Ba2ZnSeO6 (Fm-3m)

This crystal was built from Ba2ZnTeO6 (Fm-3m) by replacing Te by Se.

The geometry is from PBE (VASP, 520 eV cutoff) under symmetry constraints. Single-point runs followed with the hybrid HSE06 (VASP). Values from the machine-learned potential MACE-MPA-0 and LDA (GPAW) follow a separate relaxation.

Computing times, on virtual CPUs of a shared server
Method | k-points | One run
PBE (VASP) | 6×6×6 | not given
LDA (GPAW) | 6×6×6 | 2 min on 2 CPUs
SCAN (GPAW) | 6×6×6 | 5 min on 2 CPUs
HSE06 (VASP) | 3×3×3 | not given
MACE-MPA-0 | n/a | under 1 s on 1 CPU
One run is the wall time to compute the 10-atom cell from scratch, at fixed geometry with those k-points, plus any analysis of its bands, orbitals and charges, which differs between methods.

Property | PBE | HSE06 | MACE-MPA-0 | LDA
Band gap (eV) | 0.00 | 0.77 | n/a | 0.00
Formation energy (eV/atom) | −1.698 | n/a | n/a | −2.086
Volume per atom (Å³) | 13.28 | n/a | 13.34 | 12.17
Bulk modulus (GPa) | 115 | n/a | 106 | n/a
Highest TO phonon at Γ (cm⁻¹) | 581 | n/a | 559 | n/a

It has no band gap in PBE.

At 0 K, PBE finds no imaginary vibration at the zone centre.

data_Ba2ZnSeO6
_symmetry_space_group_name_H-M 'Fm-3m'
_symmetry_Int_Tables_number 225
_cell_length_a 8.099
_cell_length_b 8.099
_cell_length_c 8.099
_cell_angle_alpha 90
_cell_angle_beta 90
_cell_angle_gamma 90
loop_
_atom_site_label
_atom_site_fract_x
_atom_site_fract_y
_atom_site_fract_z
O1 0 0 0.2688
Zn1 0 0 0
Se1 0 0 0.5
Ba1 0.25 0.25 0.25

Zn has 6 O at 2.18 Å; Se has 6 O at 1.87 Å.